Relaxed structures: Ti7Ni3

Films of Ti7Ni3 were cut with (10-10) or (11-20) faces. Each has the bulk's composition, and bare surfaces. The in-plane lattice was held at the bulk's, and all atoms relaxed.

Ti7Ni3 (P63mc), relaxed in PBEsol:
{"group": "P6_3mc", "cell": {"a": 7.803, "c": 5.607}, "sites": [["Ni", "6c", 0.214, 0.428, 0.2895], ["Ti", "2b", "1/3", "2/3", 0.9416], ["Ti", "6c", 0.0628, 0.5314, 0.5858], ["Ti", "6c", 0.1222, 0.2443, 0.8453]]}

Ti7Ni3 (P63mc), relaxed in r2SCAN+rVV10:
{"group": "P6_3mc", "cell": {"a": 7.854, "c": 5.63}, "sites": [["Ni", "6c", 0.2133, 0.4266, 0.2918], ["Ti", "2b", "1/3", "2/3", 0.9462], ["Ti", "6c", 0.0625, 0.5312, 0.5832], ["Ti", "6c", 0.1223, 0.2445, 0.8442]]}

The (10-10) surface of Ti7Ni3 (P63mc), 13.5 Å film, relaxed in r2SCAN:
40
Lattice="7.8742 0 0 0 5.6501 0 0 0 25.6643" pbc="T T F"
Ti 3.937 2.302 6.505
Ti 1.565 0.71 7.055
Ti 6.309 0.71 7.055
Ni 2.546 4.056 7.378
Ni 5.328 4.056 7.378
Ti 0 3.64 7.77
Ti 3.937 0.252 8.317
Ni 0 1.237 8.675
Ti 2.44 2.404 9.082
Ti 5.434 2.404 9.082
Ti 1.522 5.22 9.677
Ti 6.352 5.22 9.677
Ni 3.937 4.082 10.052
Ti 0 3.055 10.542
Ti 3.937 0.936 11.121
Ni 1.476 1.219 11.419
Ni 6.398 1.219 11.419
Ti 2.463 3.71 11.971
Ti 5.411 3.71 11.971
Ti 0 5.19 12.344
Ti 0 2.365 13.32
Ti 2.463 0.885 13.694
Ti 5.411 0.885 13.694
Ni 1.476 4.044 14.245
Ni 6.398 4.044 14.245
Ti 3.937 3.761 14.544
Ti 0 0.23 15.122
Ni 3.937 1.257 15.612
Ti 1.522 2.395 15.987
Ti 6.352 2.395 15.987
Ti 2.44 5.229 16.583
Ti 5.434 5.229 16.583
Ni 0 4.062 16.989
Ti 3.937 3.077 17.348
Ti 0 0.815 17.895
Ni 2.546 1.231 18.286
Ni 5.328 1.231 18.286
Ti 1.565 3.535 18.609
Ti 6.309 3.535 18.609
Ti 3.937 5.128 19.16

The (10-10) surface of Ti7Ni3 (P63mc), 13.5 Å film, relaxed in PBEsol:
40
Lattice="7.8034 0 0 0 5.6076 0 0 0 25.6643" pbc="T T F"
Ti 3.902 2.261 6.571
Ti 1.546 0.709 7.105
Ti 6.258 0.709 7.105
Ni 2.535 4.027 7.427
Ni 5.268 4.027 7.427
Ti 0 3.608 7.81
Ti 3.902 0.265 8.366
Ni 0 1.238 8.752
Ti 2.411 2.378 9.13
Ti 5.393 2.378 9.13
Ti 1.514 5.16 9.703
Ti 6.29 5.16 9.703
Ni 3.902 4.057 10.077
Ti 0 3.078 10.566
Ti 3.902 0.923 11.155
Ni 1.446 1.222 11.413
Ni 6.358 1.222 11.413
Ti 2.446 3.678 11.988
Ti 5.357 3.678 11.988
Ti 0 5.137 12.354
Ti 0 2.333 13.31
Ti 2.446 0.874 13.676
Ti 5.357 0.874 13.676
Ni 1.446 4.025 14.251
Ni 6.358 4.025 14.251
Ti 3.902 3.727 14.51
Ti 0 0.274 15.098
Ni 3.902 1.253 15.587
Ti 1.514 2.356 15.961
Ti 6.29 2.356 15.961
Ti 2.411 5.182 16.535
Ti 5.393 5.182 16.535
Ni 0 4.042 16.913
Ti 3.902 3.069 17.298
Ti 0 0.804 17.855
Ni 2.535 1.223 18.237
Ni 5.268 1.223 18.237
Ti 1.546 3.513 18.56
Ti 6.258 3.513 18.56
Ti 3.902 5.064 19.093

The (10-10) surface of Ti7Ni3 (P63mc), 13.5 Å film, relaxed in r2SCAN+rVV10:
40
Lattice="7.8559 0 0 0 5.6272 0 0 0 25.6643" pbc="T T F"
Ti 3.928 2.29 6.502
Ti 1.559 0.707 7.059
Ti 6.297 0.707 7.059
Ni 2.543 4.038 7.383
Ni 5.313 4.038 7.383
Ti 0 3.625 7.774
Ti 3.928 0.249 8.327
Ni 0 1.23 8.684
Ti 2.433 2.396 9.088
Ti 5.423 2.396 9.088
Ti 1.518 5.198 9.682
Ti 6.338 5.198 9.682
Ni 3.928 4.065 10.059
Ti 0 3.043 10.546
Ti 3.928 0.935 11.125
Ni 1.473 1.214 11.419
Ni 6.383 1.214 11.419
Ti 2.459 3.697 11.975
Ti 5.397 3.697 11.975
Ti 0 5.17 12.347
Ti 0 2.356 13.317
Ti 2.459 0.883 13.69
Ti 5.397 0.883 13.69
Ni 1.473 4.027 14.245
Ni 6.383 4.027 14.245
Ti 3.928 3.748 14.539
Ti 0 0.229 15.118
Ni 3.928 1.251 15.605
Ti 1.518 2.384 15.983
Ti 6.338 2.384 15.983
Ti 2.433 5.21 16.576
Ti 5.423 5.21 16.576
Ni 0 4.044 16.98
Ti 3.928 3.063 17.337
Ti 0 0.811 17.891
Ni 2.543 1.224 18.282
Ni 5.313 1.224 18.282
Ti 1.559 3.521 18.605
Ti 6.297 3.521 18.605
Ti 3.928 5.104 19.162
